Relaxed structures: PtCoOSe

A uniaxial stress strained PtCoOSe along [1-100]. Positive strain is tensile. Indices refer to the conventional cell of the ordered crystal (R3m). The atoms and the rest of the lattice relaxed, so that the only stress is the imposed one.

PtCoOSe (R3m), +0.75% uniaxial strain along [1-100], relaxed in PBE (GPAW):
{"group": "Cm", "cell": {"a": 5.484, "b": 3.132, "c": 6.911, "beta": 105.44}, "sites": [["Co", "2a", 0.0087, 0.5, 0.5265], ["O", "2a", 0.3901, 0.5, 0.6731], ["Pt", "2a", 0.4909, 0.5, 0.9724], ["Se", "2a", 0.1103, 0, 0.328]]}

PtCoOSe (R3m), +1.5% uniaxial strain along [1-100], relaxed in PBE (GPAW):
{"group": "Cm", "cell": {"a": 5.525, "b": 3.122, "c": 6.91, "beta": 105.63}, "sites": [["Co", "2a", 0.0086, 0.5, 0.5264], ["O", "2a", 0.3891, 0.5, 0.6728], ["Pt", "2a", 0.4909, 0.5, 0.9724], ["Se", "2a", 0.1114, 0, 0.3283]]}

PtCoOSe (R3m), +2.25% uniaxial strain along [1-100], relaxed in PBE (GPAW):
{"group": "Cm", "cell": {"a": 5.566, "b": 3.112, "c": 6.91, "beta": 105.82}, "sites": [["Co", "2a", 0.0084, 0.5, 0.5265], ["O", "2a", 0.3882, 0.5, 0.6725], ["Pt", "2a", 0.491, 0.5, 0.9724], ["Se", "2a", 0.1124, 0, 0.3286]]}

PtCoOSe (R3m), +2.25% uniaxial strain along [1-100], other dimensions held, relaxed in PBE (GPAW):
{"group": "Cm", "cell": {"a": 5.566, "b": 3.143, "c": 6.921, "beta": 105.55}, "sites": [["Co", "2a", 0.0082, 0.5, 0.5262], ["O", "2a", 0.3887, 0.5, 0.6725], ["Pt", "2a", 0.4911, 0.5, 0.9723], ["Se", "2a", 0.112, 0, 0.329]]}
